Sr3Nb2O8 (R-3m)

This crystal was derived from Sr3V2O8 (R-3m) by replacing V by Nb.

Structure relaxed by PBEsol in a DFT program. Also run on that structure: the hybrid PBE0. Relaxed separately: the machine-learned potential PET-MAD-S 1.6.

Computing times, on virtual CPUs of a shared Intel Xeon (Granite Rapids) server
Method | k-points | One run
PBEsol | 5×5×5 | 17 s on 1 CPU
r2SCAN | 5×5×5 | 1.8 min on 1 CPU
PBE0 | 3×3×3 | 2 min on 2 CPUs
PET-MAD-S 1.6 | n/a | under 1 s on 1 CPU
One run is the wall time to compute the 13-atom cell from scratch, at fixed geometry with those k-points, plus any analysis of its bands, orbitals and charges, which differs between methods.

A machine-learned potential finds that this structure, once disturbed, distorts and gains at least 10 meV per atom. In PBEsol, the valence edge lies off the points of symmetry and was only roughly located, which at times puts the hole mass 10% or more off.

The crystal is trigonal (R-3m). Its primitive cell in extended XYZ format, in Å:
13
Lattice="0 0 5.8963 0 -5.1063 2.9481 6.6528 1.7021 -2.9481" pbc="T T T"
O 4.638 0.048 2.948
O 4.638 -2.577 1.433
O 4.638 -2.577 4.464
O 2.014 -3.452 2.948
O 2.014 -0.827 4.464
O 6.24 0 0
O 0.413 -3.404 5.896
O 2.014 -0.827 1.433
Nb 5.24 -1.702 2.948
Nb 1.412 -1.702 2.948
Sr 2.776 -3.404 5.896
Sr 3.877 0 0
Sr 0 0 0

Nb has 4 O at 1.83 to 1.85 Å.

Property | Method and value
Band gap (eV) | PBEsol gives 4.23, PBE0 gives 6.61
Formation energy (eV/atom) | PBEsol gives −2.940
Volume per atom (Å³) | PBEsol gives 15.41, PET-MAD-S 1.6 gives 15.62
Harmonic-mean electron mass (m_e) | PBEsol gives 0.435
Harmonic-mean hole mass (m_e) | PBEsol gives 2.30
Highest TO phonon at Γ (cm⁻¹) | PBEsol gives 871, PET-MAD-S 1.6 gives 861

In PBEsol the gap is indirect. With 7×7×7 k-points in place of 5×5×5, PBEsol gives a harmonic-mean hole mass of 2.11 m_e.

At 0 K, PBEsol finds it unstable against strain.